Orthorhombic CuAsO from first principles

CuAsO was derived from CuAsS (Pnma) by replacing S by O.

The geometry is from r2SCAN (VASP, 520 eV cutoff) under symmetry constraints. Values from LDA (VASP) and the machine-learned potential SevenNet-l3i5 follow a separate relaxation.

Computing times, on virtual CPUs of a shared server
Method | k-points | One run
r2SCAN (VASP) | 3×10×7 | not given
r2SCAN (GPAW) | 3×10×7 | 6.7 min on 8 CPUs
LDA (VASP) | 3×10×7 | not given
r2SCAN+rVV10 (VASP) | 3×10×7 | not given
SevenNet-l3i5 | n/a | under 1 s on 1 CPU
One run is the wall time to compute the 12-atom cell from scratch, at fixed geometry with those k-points, plus any analysis of its bands, orbitals and charges, which differs between methods.

The density of states is a broadened average over interpolated bands, and can be 20% or more from the value at the Fermi level itself.

data_CuAsO
_symmetry_space_group_name_H-M 'Pnma'
_symmetry_Int_Tables_number 62
_cell_length_a 10.25
_cell_length_b 3.522
_cell_length_c 4.912
_cell_angle_alpha 90
_cell_angle_beta 90
_cell_angle_gamma 90
loop_
_atom_site_label
_atom_site_fract_x
_atom_site_fract_y
_atom_site_fract_z
O1 0.1662 0.25 0.2219
Cu1 0.3238 0.25 0.4695
As1 0.497 0.25 0.1741

Method | Formation energy (eV/atom) | Volume per atom (Å³) | Bulk modulus (GPa) | Density of states within 0.4 eV of E_F (states/eV per atom)
r2SCAN | −0.473 | 14.78 | n/a | 0.10
LDA | −0.536 | 14.01 | n/a | 0.16
SevenNet-l3i5 | −0.344 | 14.86 | 61 | n/a

It has no band gap in r2SCAN. In GPAW, r2SCAN gives a formation energy of −0.432 eV/atom.

At 0 K, SevenNet-l3i5 finds no imaginary vibration in a supercell of 48 atoms.